Relaxed structures: InGa2

A uniaxial stress strained InGa2 along [100]. Positive strain is tensile. Indices refer to the conventional cell of the ordered crystal (I4/mmm). On the cubic axes of the simpler crystal in which In and Ga aren't told apart, [100] is of the type <110>. The atoms and the rest of the lattice relaxed, so that the only stress is the imposed one.

InGa2 (I4/mmm), unstable to distortion according to a learned potential, relaxed in r2SCAN (our DFT code):
{"group": "I4/mmm", "cell": {"a": 3.141, "c": 12.602}, "sites": [["Ga", "4e", 0, 0, 0.3212], ["In", "2a", 0, 0, 0]]}

InGa2 (I4/mmm), unstable to distortion according to a learned potential, relaxed in PBEsol (VASP):
{"group": "I4/mmm", "cell": {"a": 3.125, "c": 12.5}, "sites": [["Ga", "4e", 0, 0, 0.3226], ["In", "2a", 0, 0, 0]]}

InGa2 (I4/mmm), unstable to distortion according to a learned potential, relaxed in HSEsol (our DFT code):
{"group": "I4/mmm", "cell": {"a": 3.123, "c": 12.535}, "sites": [["Ga", "4e", 0, 0, 0.3241], ["In", "2a", 0, 0, 0]]}

InGa2 (I4/mmm), unstable to distortion according to a learned potential, relaxed in HSE06 (our DFT code):
{"group": "I4/mmm", "cell": {"a": 3.166, "c": 12.72}, "sites": [["Ga", "4e", 0, 0, 0.3241], ["In", "2a", 0, 0, 0]]}

InGa2 (I4/mmm), +1% uniaxial strain along [100], relaxed in r2SCAN (our DFT code) (doubtful: the k-mesh, or the interpolation on it, may be too coarse):
{"group": "Immm", "cell": {"a": 3.133, "b": 3.172, "c": 12.563}, "sites": [["Ga", "4i", 0, 0, 0.3213], ["In", "2a", 0, 0, 0]]}

InGa2 (I4/mmm), +1% uniaxial strain along [100], relaxed in PBEsol (VASP) (doubtful: the k-mesh, or the interpolation on it, may be too coarse):
{"group": "Immm", "cell": {"a": 3.112, "b": 3.155, "c": 12.497}, "sites": [["Ga", "4i", 0, 0, 0.3227], ["In", "2a", 0, 0, 0]]}

InGa2 (I4/mmm), +1% uniaxial strain along [100], relaxed in HSEsol (our DFT code) (doubtful: differences from other cells or methods may come from unequal k-meshes, smearings or other settings):
{"group": "Immm", "cell": {"a": 3.097, "b": 3.155, "c": 12.524}, "sites": [["Ga", "4i", 0, 0, 0.324], ["In", "2a", 0, 0, 0]]}

InGa2 (I4/mmm), +1% uniaxial strain along [100], relaxed in HSE06 (our DFT code) (doubtful: differences from other cells or methods may come from unequal k-meshes, smearings or other settings):
{"group": "Immm", "cell": {"a": 3.141, "b": 3.198, "c": 12.704}, "sites": [["Ga", "4i", 0, 0, 0.3239], ["In", "2a", 0, 0, 0]]}

InGa2 (I4/mmm), +2% uniaxial strain along [100], relaxed in r2SCAN (our DFT code) (doubtful: the k-mesh, or the interpolation on it, may be too coarse):
{"group": "Immm", "cell": {"a": 3.126, "b": 3.204, "c": 12.48}, "sites": [["Ga", "4i", 0, 0, 0.3214], ["In", "2a", 0, 0, 0]]}

InGa2 (I4/mmm), +2% uniaxial strain along [100], relaxed in PBEsol (VASP) (doubtful: the k-mesh, or the interpolation on it, may be too coarse):
{"group": "Immm", "cell": {"a": 3.117, "b": 3.187, "c": 12.354}, "sites": [["Ga", "4i", 0, 0, 0.3227], ["In", "2a", 0, 0, 0]]}

InGa2 (I4/mmm), +2% uniaxial strain along [100], relaxed in HSEsol (our DFT code) (doubtful: differences from other cells or methods may come from unequal k-meshes, smearings or other settings):
{"group": "Immm", "cell": {"a": 3.053, "b": 3.186, "c": 12.483}, "sites": [["Ga", "4i", 0, 0, 0.3234], ["In", "2a", 0, 0, 0]]}

InGa2 (I4/mmm), +2% uniaxial strain along [100], relaxed in HSE06 (our DFT code) (doubtful: differences from other cells or methods may come from unequal k-meshes, smearings or other settings):
{"group": "Immm", "cell": {"a": 3.103, "b": 3.23, "c": 12.664}, "sites": [["Ga", "4i", 0, 0, 0.3232], ["In", "2a", 0, 0, 0]]}

InGa2 (I4/mmm), +3% uniaxial strain along [100], relaxed in r2SCAN (our DFT code) (doubtful: the k-mesh, or the interpolation on it, may be too coarse):
{"group": "Immm", "cell": {"a": 3.12, "b": 3.235, "c": 12.39}, "sites": [["Ga", "4i", 0, 0, 0.3213], ["In", "2a", 0, 0, 0]]}

InGa2 (I4/mmm), +3% uniaxial strain along [100], relaxed in PBEsol (VASP) (doubtful: the k-mesh, or the interpolation on it, may be too coarse):
{"group": "Immm", "cell": {"a": 3.111, "b": 3.218, "c": 12.264}, "sites": [["Ga", "4i", 0, 0, 0.3225], ["In", "2a", 0, 0, 0]]}

InGa2 (I4/mmm), +3% uniaxial strain along [100], relaxed in HSEsol (our DFT code) (doubtful: differences from other cells or methods may come from unequal k-meshes, smearings or other settings):
{"group": "Immm", "cell": {"a": 3.031, "b": 3.218, "c": 12.443}, "sites": [["Ga", "4i", 0, 0, 0.3233], ["In", "2a", 0, 0, 0]]}

InGa2 (I4/mmm), +3% uniaxial strain along [100], relaxed in HSE06 (our DFT code) (doubtful: differences from other cells or methods may come from unequal k-meshes, smearings or other settings):
{"group": "Immm", "cell": {"a": 3.078, "b": 3.261, "c": 12.613}, "sites": [["Ga", "4i", 0, 0, 0.3233], ["In", "2a", 0, 0, 0]]}

InGa2 (I4/mmm), +3% uniaxial strain along [100], other dimensions held, relaxed in r2SCAN (our DFT code) (doubtful: the k-mesh, or the interpolation on it, may be too coarse):
{"group": "Immm", "cell": {"a": 3.141, "b": 3.235, "c": 12.602}, "sites": [["Ga", "4i", 0, 0, 0.3212], ["In", "2a", 0, 0, 0]]}

InGa2 (I4/mmm), +3% uniaxial strain along [100], other dimensions held, relaxed in PBEsol (VASP) (doubtful: the k-mesh, or the interpolation on it, may be too coarse):
{"group": "Immm", "cell": {"a": 3.124, "b": 3.218, "c": 12.512}, "sites": [["Ga", "4i", 0, 0, 0.3226], ["In", "2a", 0, 0, 0]]}

InGa2 (I4/mmm), +3% uniaxial strain along [100], other dimensions held, relaxed in HSEsol (our DFT code) (doubtful: differences from other cells or methods may come from unequal k-meshes, smearings or other settings):
{"group": "Immm", "cell": {"a": 3.124, "b": 3.218, "c": 12.532}, "sites": [["Ga", "4i", 0, 0, 0.3233], ["In", "2a", 0, 0, 0]]}

InGa2 (I4/mmm), +3% uniaxial strain along [100], other dimensions held, relaxed in HSE06 (our DFT code) (doubtful: differences from other cells or methods may come from unequal k-meshes, smearings or other settings):
{"group": "Immm", "cell": {"a": 3.166, "b": 3.261, "c": 12.72}, "sites": [["Ga", "4i", 0, 0, 0.3232], ["In", "2a", 0, 0, 0]]}
